Relaxed structures: SiC

The amount of Ga in SiC was varied, by putting it in place of one Si atom (site 3 of 4) in cells of 64 and 16 atoms. In each cell the atoms and the lattice relaxed.

Ga substituting for Si (site 3 of 4) in SiC (P63mc), 3.12% Ga, relaxed in r2SCAN (VASP):
{"group": "P3m1", "cell": {"a": 6.163, "c": 20.207}, "sites": [["C", "1a", 0, 0, 0.0998], ["C", "1a", 0, 0, 0.5933], ["C", "1b", "1/3", "2/3", 0.2191], ["C", "1b", "1/3", "2/3", 0.4691], ["C", "1b", "1/3", "2/3", 0.8411], ["C", "1c", "2/3", "1/3", 0.3452], ["C", "1c", "2/3", "1/3", 0.7181], ["C", "1c", "2/3", "1/3", 0.9685], ["C", "3d", 0.1664, 0.3327, 0.7178], ["C", "3d", 0.1667, 0.3335, 0.3446], ["C", "3d", 0.1748, 0.3496, 0.9662], ["C", "3d", 0.3332, 0.1666, 0.4691], ["C", "3d", 0.3336, 0.1668, 0.8434], ["C", "3d", 0.3353, 0.1677, 0.2201], ["C", "3d", 0.5, 0, 0.5936], ["C", "3d", 0.5001, 0.0003, 0.0942], ["Ga", "1a", 0, 0, 0.0021], ["Si", "1a", 0, 0, 0.5], ["Si", "1b", "1/3", "2/3", 0.1254], ["Si", "1b", "1/3", "2/3", 0.3755], ["Si", "1b", "1/3", "2/3", 0.7485], ["Si", "1c", "2/3", "1/3", 0.2517], ["Si", "1c", "2/3", "1/3", 0.6246], ["Si", "1c", "2/3", "1/3", 0.8749], ["Si", "3d", 0.0001, 0.5001, 0.0005], ["Si", "3d", 0.1665, 0.3329, 0.6244], ["Si", "3d", 0.1667, 0.3333, 0.2508], ["Si", "3d", 0.1678, 0.3356, 0.8742], ["Si", "3d", 0.333, 0.1665, 0.1266], ["Si", "3d", 0.3333, 0.1666, 0.3756], ["Si", "3d", 0.3334, 0.1667, 0.7494], ["Si", "3d", 0.5, 0, 0.5]]}

Ga substituting for Si (site 3 of 4) in SiC (P63mc), 3.12% Ga, relaxed in PBEsol (GPAW):
{"group": "P3m1", "cell": {"a": 6.177, "c": 20.258}, "sites": [["C", "1a", 0, 0, 0.1006], ["C", "1a", 0, 0, 0.5933], ["C", "1b", "1/3", "2/3", 0.2191], ["C", "1b", "1/3", "2/3", 0.469], ["C", "1b", "1/3", "2/3", 0.8408], ["C", "1c", "2/3", "1/3", 0.3454], ["C", "1c", "2/3", "1/3", 0.7181], ["C", "1c", "2/3", "1/3", 0.9685], ["C", "3d", 0.1663, 0.3326, 0.7177], ["C", "3d", 0.1667, 0.3335, 0.3446], ["C", "3d", 0.1759, 0.3518, 0.9659], ["C", "3d", 0.3332, 0.1666, 0.4691], ["C", "3d", 0.3336, 0.1668, 0.8433], ["C", "3d", 0.3356, 0.1678, 0.2203], ["C", "3d", 0.5, 0.0001, 0.5935], ["C", "3d", 0.5002, 0.0003, 0.0942], ["Ga", "1a", 0, 0, 0.0021], ["Si", "1a", 0, 0, 0.5], ["Si", "1b", "1/3", "2/3", 0.1254], ["Si", "1b", "1/3", "2/3", 0.3756], ["Si", "1b", "1/3", "2/3", 0.7482], ["Si", "1c", "2/3", "1/3", 0.252], ["Si", "1c", "2/3", "1/3", 0.6245], ["Si", "1c", "2/3", "1/3", 0.8749], ["Si", "3d", 0, 0.5, 0.0006], ["Si", "3d", 0.1664, 0.3329, 0.6243], ["Si", "3d", 0.1667, 0.3333, 0.2508], ["Si", "3d", 0.1679, 0.3359, 0.874], ["Si", "3d", 0.3332, 0.1666, 0.3757], ["Si", "3d", 0.3335, 0.1667, 0.7494], ["Si", "3d", 0.3335, 0.1667, 0.1268], ["Si", "3d", 0.5, 0, 0.5]]}

Ga substituting for Si (site 3 of 4) in SiC (P63mc), 12.5% Ga, relaxed in r2SCAN (VASP):
16
Lattice="3.087 0 0 -1.5435 2.6734 0 0 0 20.4931" pbc="T T T"
Ga 0 0 0.097
C 0 0 2.088
Si 1.543 0.891 2.686
C 1.543 0.891 4.589
Si 0 1.782 5.212
C 0 1.782 7.113
Si 1.543 0.891 7.732
C 1.543 0.891 9.624
Si 0 0 10.247
C 0 0 12.138
Si 0 1.782 12.761
C 0 1.782 14.65
Si 1.543 0.891 15.279
C 1.543 0.891 17.174
Si 0 1.782 17.811
C 0 1.782 19.662

Ga substituting for Si (site 3 of 4) in SiC (P63mc), 12.5% Ga, relaxed in PBEsol (GPAW):
16
Lattice="3.0941 0 0 -1.5471 2.6796 0 0 0 20.5826" pbc="T T T"
Ga 0 0 0.11
C 0 0 2.121
Si 1.547 0.893 2.717
C 1.547 0.893 4.622
Si 0 1.786 5.248
C 0 1.786 7.151
Si 1.547 0.893 7.772
C 1.547 0.893 9.667
Si 0 0 10.291
C 0 0 12.186
Si 0 1.786 12.81
C 0 1.786 14.703
Si 1.547 0.893 15.333
C 1.547 0.893 17.231
Si 0 1.786 17.87
C 0 1.786 19.724
